SrPd2Si2 (P4/nmm)

SrPd2Si2 was built from SrPd2Sn2 (P4/nmm) by replacing Sn by Si.

Method
We optimised the atoms and lattice with plane-wave r2SCAN in our DFT code, keeping the symmetry. For comparison we relaxed it with the hybrid HSE06 (our DFT code), PBEsol (our DFT code) and the machine-learned potential PET-MAD-S 1.6.

Computing times, on virtual CPUs of a shared AMD EPYC server
Method | k-points | One run
r2SCAN (our DFT code) | 7×7×3 | 46 s on 1 CPU
r2SCAN (VASP) | 7×7×3 | not given
PBEsol (our DFT code) | 7×7×3 | 21 s on 1 CPU
MS2 (VASP) | 7×7×3 | not given
SCAN+rVV10 (VASP) | 7×7×3 | not given
HSE06 (our DFT code) | 7×7×3 | 51 s on 4 CPUs
HISS (our DFT code) | 7×7×3 | 52 s on 4 CPUs
PET-MAD-S 1.6 | n/a | under 1 s on 1 CPU
One run is the wall time to compute the 10-atom cell from scratch, at fixed geometry with those k-points, plus any analysis of its bands, orbitals and charges, which differs between methods.

HSE06 tends to make a metal's bands too wide and its moments too large, so a GGA is often nearer to measurement. The density of states is a broadened average over interpolated bands, and can be 20% or more from the value at the Fermi level itself.

Structure
The crystal is tetragonal, P4/nmm (No. 129, origin choice 1), with a = 4.310 Å, c = 9.964 Å. Its sites are Sr 2c (1/2, 0, 0.254); Pd 2a (0, 0, 0), 2c (0, 1/2, 0.377); Si 2b (0, 0, 1/2), 2c (0, 1/2, 0.122).

Properties
Property | r2SCAN | HSE06 | PBEsol | PET-MAD-S 1.6
Formation energy (eV/atom) | −0.738 | −0.779 | −0.776 | −0.749
Volume per atom (Å³) | 18.51 | 18.46 | 18.07 | 18.57
Bulk modulus (GPa) | n/a | n/a | 107 | 98
Density of states at E_F (states/eV per atom) | 0.44 | 0.35 | 0.46 | n/a
Shear modulus (GPa) | n/a | n/a | 40 | 38
Debye temperature from elasticity (K) | n/a | n/a | 316 | 306
Highest phonon at Γ (cm⁻¹) | n/a | 286 | n/a | 290

It has no band gap in r2SCAN, and the states at the Fermi level are mainly Si p and Pd d. It has none in HSE06 or HISS either.

Experiment
A sample of this composition has been made, with a cell that fits I4/mmm (quoted by Hlukhyy et al., 2012).

Stability
At 0 K, PBEsol finds no imaginary vibration at the zone centre.